Relaxed structures: PbHf3Se8

A uniaxial stress strained PbHf3Se8 along [010]. Positive strain is tensile. Indices refer to the conventional cell of the ordered crystal (Cmmm). On the tetragonal axes of the simpler crystal in which Hf and Pb aren't told apart, [010] is of the type <110>. The atoms and the rest of the lattice relaxed, so that the only stress is the imposed one.

PbHf3Se8 (Cmmm), -1.5% uniaxial strain along [010], relaxed in PBEsol (VASP):
{"group": "Cmmm", "cell": {"a": 8.953, "b": 8.964, "c": 7.932}, "sites": [["Hf", "2c", 0, 0.5, 0.5], ["Hf", "4k", 0, 0, 0.2516], ["Pb", "2b", 0, 0.5, 0], ["Se", "4g", 0.1848, 0, 0], ["Se", "4h", 0.1995, 0, 0.5], ["Se", "8n", 0, 0.2924, 0.2758]]}

PbHf3Se8 (Cmmm), -0.75% uniaxial strain along [010], relaxed in PBEsol (VASP):
{"group": "Cmmm", "cell": {"a": 8.976, "b": 9.021, "c": 7.894}, "sites": [["Hf", "2c", 0, 0.5, 0.5], ["Hf", "4k", 0, 0, 0.2509], ["Pb", "2b", 0, 0.5, 0], ["Se", "4i", 0, 0.1852, 0], ["Se", "4j", 0, 0.1998, 0.5], ["Se", "8o", 0.2079, 0.5, 0.2759]]}

PbHf3Se8 (Cmmm), +0.75% uniaxial strain along [010], relaxed in PBEsol (VASP):
{"group": "Cmmm", "cell": {"a": 8.998, "b": 9.157, "c": 7.828}, "sites": [["Hf", "2c", 0, 0.5, 0.5], ["Hf", "4k", 0, 0, 0.25], ["Pb", "2b", 0, 0.5, 0], ["Se", "4i", 0, 0.1856, 0], ["Se", "4j", 0, 0.2001, 0.5], ["Se", "8o", 0.2084, 0.5, 0.2762]]}

PbHf3Se8 (Cmmm), +1.5% uniaxial strain along [010], relaxed in PBEsol (VASP):
{"group": "Cmmm", "cell": {"a": 9.008, "b": 9.225, "c": 7.799}, "sites": [["Hf", "2c", 0, 0.5, 0.5], ["Hf", "4k", 0, 0, 0.2495], ["Pb", "2b", 0, 0.5, 0], ["Se", "4i", 0, 0.1856, 0], ["Se", "4j", 0, 0.2002, 0.5], ["Se", "8o", 0.2086, 0.5, 0.2764]]}

PbHf3Se8 (Cmmm), +1.5% uniaxial strain along [010], other dimensions held, relaxed in PBEsol (VASP):
{"group": "Cmmm", "cell": {"a": 8.988, "b": 9.225, "c": 7.86}, "sites": [["Hf", "2c", 0, 0.5, 0.5], ["Hf", "4k", 0, 0, 0.2496], ["Pb", "2b", 0, 0.5, 0], ["Se", "4i", 0, 0.1848, 0], ["Se", "4j", 0, 0.1996, 0.5], ["Se", "8o", 0.2081, 0.5, 0.2765]]}
